Relaxed structures: InGaAl2N4

In InGaAl2N4, every Ga atom was replaced by Sc or Sb. Each began in the structure of InGaAl2N4, and the atoms and the lattice relaxed within its symmetry.

InScAl2N4 (Pm), relaxed in PBEsol (VASP):
{"group": "Pm", "cell": {"a": 5.242, "b": 3.295, "c": 5.787, "beta": 90.18}, "sites": [["Al", "1b", 0.5013, 0.5, 0.6606], ["Al", "1b", 0.9995, 0.5, 0.3415], ["In", "1a", 0.497, 0, 0.1719], ["N", "1a", 0.3974, 0, 0.8084], ["N", "1a", 0.9121, 0, 0.184], ["N", "1b", 0.3581, 0.5, 0.3639], ["N", "1b", 0.8629, 0.5, 0.6449], ["Sc", "1a", 0.9916, 0, 0.8249]]}

InScAl2N4 (Pm), held on the lattice of InGaAl2N4, relaxed in PBEsol (VASP):
{"group": "Pm", "cell": {"a": 5.239, "b": 3.221, "c": 5.608, "beta": 90.31}, "sites": [["Al", "1b", 0.0006, 0.5, 0.6607], ["Al", "1b", 0.5018, 0.5, 0.3372], ["In", "1a", 0.5023, 0, 0.8271], ["N", "1a", 0.3959, 0, 0.1903], ["N", "1a", 0.9111, 0, 0.8169], ["N", "1b", 0.3541, 0.5, 0.635], ["N", "1b", 0.858, 0.5, 0.3552], ["Sc", "1a", 0.9961, 0, 0.1776]]}
